Relaxed structures: BaZrSn2O6

In BaZrSn2O6, every Zr atom was replaced by Ti or Hf. Each began in the structure of BaZrSn2O6, and the atoms and the lattice relaxed within its symmetry.

BaZrSn2O6 (P4mm), unstable to distortion according to a learned potential, relaxed in OFR2 (VASP):
{"group": "P4mm", "cell": {"a": 4.125, "c": 8.353}, "sites": [["Ba", "1a", 0, 0, 0.503], ["O", "1b", 0.5, 0.5, 0.0198], ["O", "1b", 0.5, 0.5, 0.5356], ["O", "2c", 0, 0.5, 0.2931], ["O", "2c", 0, 0.5, 0.8001], ["Sn", "1a", 0, 0, 0.9804], ["Sn", "1b", 0.5, 0.5, 0.7738], ["Zr", "1b", 0.5, 0.5, 0.2609]]}

BaZrSn2O6 (P4mm), unstable to distortion according to a learned potential, relaxed in r2SCAN (GPAW):
{"group": "P4mm", "cell": {"a": 4.132, "c": 8.362}, "sites": [["Ba", "1a", 0, 0, 0.5061], ["O", "1b", 0.5, 0.5, 0.0196], ["O", "1b", 0.5, 0.5, 0.5384], ["O", "2c", 0, 0.5, 0.2902], ["O", "2c", 0, 0.5, 0.7994], ["Sn", "1a", 0, 0, 0.981], ["Sn", "1b", 0.5, 0.5, 0.7756], ["Zr", "1b", 0.5, 0.5, 0.2602]]}

BaTiSn2O6 (P4mm), unstable to distortion according to a learned potential, relaxed in OFR2 (VASP) (doubtful: it relaxed to a cell whose proportions differ from the given one's by over 8%):
{"group": "P4mm", "cell": {"a": 3.917, "c": 8.905}, "sites": [["Ba", "1a", 0, 0, 0.5441], ["O", "1b", 0.5, 0.5, 0.0377], ["O", "1b", 0.5, 0.5, 0.4827], ["O", "2c", 0, 0.5, 0.2549], ["O", "2c", 0, 0.5, 0.7496], ["Sn", "1a", 0, 0, 0.0882], ["Sn", "1b", 0.5, 0.5, 0.8151], ["Ti", "1b", 0.5, 0.5, 0.2832]]}

BaTiSn2O6 (P4mm), unstable to distortion according to a learned potential, relaxed in r2SCAN (GPAW) (doubtful: it relaxed to a cell whose proportions differ from the given one's by over 8%):
{"group": "P4mm", "cell": {"a": 3.922, "c": 9.017}, "sites": [["Ba", "1a", 0, 0, 0.5462], ["O", "1b", 0.5, 0.5, 0.0358], ["O", "1b", 0.5, 0.5, 0.478], ["O", "2c", 0, 0.5, 0.2518], ["O", "2c", 0, 0.5, 0.7547], ["Sn", "1a", 0, 0, 0.088], ["Sn", "1b", 0.5, 0.5, 0.8178], ["Ti", "1b", 0.5, 0.5, 0.2811]]}

BaHfSn2O6 (P4mm), unstable to distortion according to a learned potential, relaxed in OFR2 (VASP):
{"group": "P4mm", "cell": {"a": 4.114, "c": 8.251}, "sites": [["Ba", "1a", 0, 0, 0.5055], ["Hf", "1b", 0.5, 0.5, 0.2647], ["O", "1b", 0.5, 0.5, 0.0226], ["O", "1b", 0.5, 0.5, 0.5318], ["O", "2c", 0, 0.5, 0.289], ["O", "2c", 0, 0.5, 0.7972], ["Sn", "1a", 0, 0, 0.9884], ["Sn", "1b", 0.5, 0.5, 0.7747]]}

BaHfSn2O6 (P4mm), unstable to distortion according to a learned potential, relaxed in r2SCAN (GPAW):
{"group": "P4mm", "cell": {"a": 4.131, "c": 8.283}, "sites": [["Ba", "1a", 0, 0, 0.5083], ["Hf", "1b", 0.5, 0.5, 0.2642], ["O", "1b", 0.5, 0.5, 0.021], ["O", "1b", 0.5, 0.5, 0.5352], ["O", "2c", 0, 0.5, 0.2879], ["O", "2c", 0, 0.5, 0.7965], ["Sn", "1a", 0, 0, 0.9866], ["Sn", "1b", 0.5, 0.5, 0.776]]}

BaTiSn2O6 (P4mm), held on the lattice of BaZrSn2O6, relaxed in PBEsol (VASP):
{"group": "P4mm", "cell": {"a": 4.126, "c": 8.325}, "sites": [["Ba", "1a", 0, 0, 0.4878], ["O", "1b", 0.5, 0.5, 0.0363], ["O", "1b", 0.5, 0.5, 0.5317], ["O", "2c", 0, 0.5, 0.2769], ["O", "2c", 0, 0.5, 0.8111], ["Sn", "1a", 0, 0, 0.9996], ["Sn", "1b", 0.5, 0.5, 0.7748], ["Ti", "1b", 0.5, 0.5, 0.2537]]}

BaTiSn2O6 (P4mm), held on the lattice of BaZrSn2O6, relaxed in OFR2 (VASP):
{"group": "P4mm", "cell": {"a": 4.125, "c": 8.354}, "sites": [["Ba", "1a", 0, 0, 0.4874], ["O", "1b", 0.5, 0.5, 0.0359], ["O", "1b", 0.5, 0.5, 0.5339], ["O", "2c", 0, 0.5, 0.2772], ["O", "2c", 0, 0.5, 0.8122], ["Sn", "1a", 0, 0, 0.9966], ["Sn", "1b", 0.5, 0.5, 0.7754], ["Ti", "1b", 0.5, 0.5, 0.2522]]}

BaTiSn2O6 (P4mm), held on the lattice of BaZrSn2O6, relaxed in r2SCAN (GPAW):
{"group": "P4mm", "cell": {"a": 4.132, "c": 8.364}, "sites": [["Ba", "1a", 0, 0, 0.4928], ["O", "1b", 0.5, 0.5, 0.0346], ["O", "1b", 0.5, 0.5, 0.5376], ["O", "2c", 0, 0.5, 0.2754], ["O", "2c", 0, 0.5, 0.8098], ["Sn", "1a", 0, 0, 0.9968], ["Sn", "1b", 0.5, 0.5, 0.7769], ["Ti", "1b", 0.5, 0.5, 0.251]]}
